Relaxed structures: Sc2IrCrO8

One point defect at a time was put into Sc2IrCrO8: Sc vacancy; Cr-on-Sc antisite. The perfect cell has 24 atoms. Its lattice was held, and the atoms relaxed.

Sc2IrCrO8 (Cmmm), spin-polarized, relaxed in PBEsol:
{"group": "Cmmm", "cell": {"a": 6.452, "b": 6.634, "c": 6.146}, "sites": [["Cr", "2b", 0, 0.5, 0], ["Ir", "2c", 0, 0.5, 0.5], ["O", "4g", 0.2172, 0, 0], ["O", "4h", 0.2079, 0, 0.5], ["O", "8n", 0, 0.3195, 0.2439], ["Sc", "4k", 0, 0, 0.2451]]}

A neutral Sc vacancy in Sc2IrCrO8 (Cmmm), 24-atom cell, spin-polarized, relaxed in r2SCAN:
23
Lattice="6.4642 0 0 0 -6.6579 0 -3.2321 3.329 -6.1696" pbc="T T T"
Cr 3.232 0 -5.995
Cr 0 -3.329 -5.541
O 3.232 -1.167 -4.691
Sc 0 0 -4.666
O 3.232 1.167 -4.691
O 0 -2.022 -4.476
O 0 2.022 -4.476
O 1.777 -3.329 -3.075
O 4.687 -3.329 -3.075
O -1.277 0 -3.059
O 1.277 0 -3.059
Ir 3.232 0 -3.126
Ir 0 -3.329 -2.845
O 3.232 -5.267 -2.027
O 3.232 -1.391 -2.027
Sc 3.232 -3.329 -1.576
Sc 0 0 -1.5
O 0 -4.569 -1.4
O 0 -2.089 -1.4
O 1.863 0 -0.216
O 4.601 0 -0.216
O 1.863 -3.329 -0.037
O 4.601 -3.329 -0.037

A neutral Sc vacancy in Sc2IrCrO8 (Cmmm), 24-atom cell, spin-polarized, relaxed in PBEsol:
23
Lattice="6.4517 0 0 0 -6.634 0 -3.2258 3.317 -6.1461" pbc="T T T"
Cr 3.226 0 -5.965
Cr 0 -3.317 -5.514
O 3.226 -1.158 -4.688
O 3.226 1.158 -4.688
Sc 0 0 -4.644
O 0 -2.003 -4.441
O 0 2.003 -4.441
O 1.78 -3.317 -3.071
O 4.672 -3.317 -3.071
Ir 3.226 0 -3.106
O -1.273 0 -3.044
O 1.273 0 -3.044
Ir 0 -3.317 -2.853
O 3.226 -5.237 -2.003
O 3.226 -1.397 -2.003
Sc 3.226 -3.317 -1.569
Sc 0 0 -1.497
O 0 -4.545 -1.408
O 0 -2.089 -1.408
O 1.852 0 -0.215
O 4.6 0 -0.215
O 1.85 -3.317 -0.039
O 4.602 -3.317 -0.039

A neutral Cr-on-Sc antisite in Sc2IrCrO8 (Cmmm), 24-atom cell, spin-polarized, relaxed in r2SCAN (doubtful):
24
Lattice="6.4642 0 0 0 -6.6579 0 -3.2321 3.329 -6.1696" pbc="T T T"
Cr 0 -3.329 -6.121
O -1.907 -3.329 -6.033
O 1.907 -3.329 -6.033
O 0 -2.098 -4.66
Sc 0 0 -4.669
O 0 2.098 -4.66
Cr 3.232 -3.329 -4.632
O 3.232 -1.286 -4.635
O 3.232 1.286 -4.635
O 1.938 -3.329 -3.213
O 4.527 -3.329 -3.213
Ir 0 -3.329 -3.13
O -1.359 0 -3.063
O 1.359 0 -3.063
Ir 3.232 0 -3.078
O 0 -4.539 -1.552
Sc 3.232 -3.329 -1.567
O 0 -2.119 -1.552
O 3.232 -5.452 -1.504
O 3.232 -1.206 -1.504
Sc 0 0 -1.439
Cr 0 -3.329 -0.045
O 1.831 -3.329 -0.017
O 4.633 -3.329 -0.017

A neutral Cr-on-Sc antisite in Sc2IrCrO8 (Cmmm), 24-atom cell, spin-polarized, relaxed in PBEsol (doubtful):
24
Lattice="6.4517 0 0 0 -6.634 0 -3.2258 3.317 -6.1461" pbc="T T T"
Cr 0 -3.317 -6.123
O -1.916 -3.317 -5.953
O 1.916 -3.317 -5.953
O 0 -2.093 -4.689
O 0 2.093 -4.689
Cr 3.226 -3.317 -4.633
O 3.226 -1.292 -4.615
Sc 0 0 -4.609
O 3.226 1.292 -4.615
Ir 0 -3.317 -3.153
O 1.949 -3.317 -3.218
O 4.503 -3.317 -3.218
Ir 3.226 0 -3.087
O -1.32 0 -3.03
O 1.32 0 -3.03
Sc 3.226 -3.317 -1.554
O 3.226 -5.445 -1.483
O 0 -4.502 -1.535
O 0 -2.132 -1.535
O 3.226 -1.19 -1.483
Sc 0 0 -1.452
Cr 0 -3.317 -0.088
O 1.811 -3.317 -0.004
O 4.641 -3.317 -0.004
